Computed properties of Ni3InSn2 (P4mm)

Ni3InSn2 was modelled from Cu3InSn2 (Cmm2; itself made from Cu by substitution) by replacing Cu by Ni.

The geometry is from r2SCAN+rVV10 (VASP, 500 eV cutoff) under symmetry constraints. Values from rev-vdW-DF2 (VASP) follow a separate relaxation.

Computing times, on virtual CPUs of a shared Intel Xeon server
Method | k-points | One run
r2SCAN+rVV10 (VASP) | 11×11×3 | not given
rev-vdW-DF2 (VASP) | 11×11×3 | not given
r2SCAN (VASP) | 11×11×3 | not given
OFR2 (VASP) | 11×11×3 | not given
PBEsol+DMFT (w2dynamics) | 16×16×4 | 20 min on 8 CPUs
One run is the wall time to compute the 6-atom cell from scratch, at fixed geometry with those k-points, plus any analysis of its bands, orbitals and charges, which differs between methods. DMFT's k-points and times are for primitive cells, which can have fewer atoms, and one run covers its bands and all the iterations of its loop.

A machine-learned potential finds that this structure, once disturbed, distorts and gains at least 66 meV per atom. In a related crystal, the density of states at E_F still moved on a denser k-mesh. The properties listed below are for a state with no moment on Ni. The density of states is a broadened average over interpolated bands, and can be 20% or more from the value at the Fermi level itself.

The crystal is tetragonal (P4mm). Its primitive cell in extended XYZ format, in Å:
6
Lattice="2.1978 -2.1978 0 2.1978 2.1978 0 0 0 10.334" pbc="T T T"
Ni 2.198 0 2.128
Ni 2.198 0 5.177
Ni 0 0 6.417
In 0 0 3.708
Sn 0 0 0.508
Sn 2.198 0 7.897

Property | Method and value
Formation energy (eV/atom) | r2SCAN+rVV10 gives 0.008, rev-vdW-DF2 gives −0.040
Volume per atom (Å³) | r2SCAN+rVV10 gives 16.64, rev-vdW-DF2 gives 16.99
Density of states at E_F (states/eV per atom) | r2SCAN+rVV10 gives 0.70, rev-vdW-DF2 gives 0.73

It has no band gap in r2SCAN+rVV10, and the states at the Fermi level are mainly Ni d. Dynamical mean-field theory (PBEsol+DMFT in w2dynamics; U = 8.5 eV and J = 0.93 eV on Ni d) describes the paramagnet at 600 K. Such results depend on U and J. The paramagnet is a Fermi liquid. It has a mass enhancement of 1.4 and no large unscreened d moment.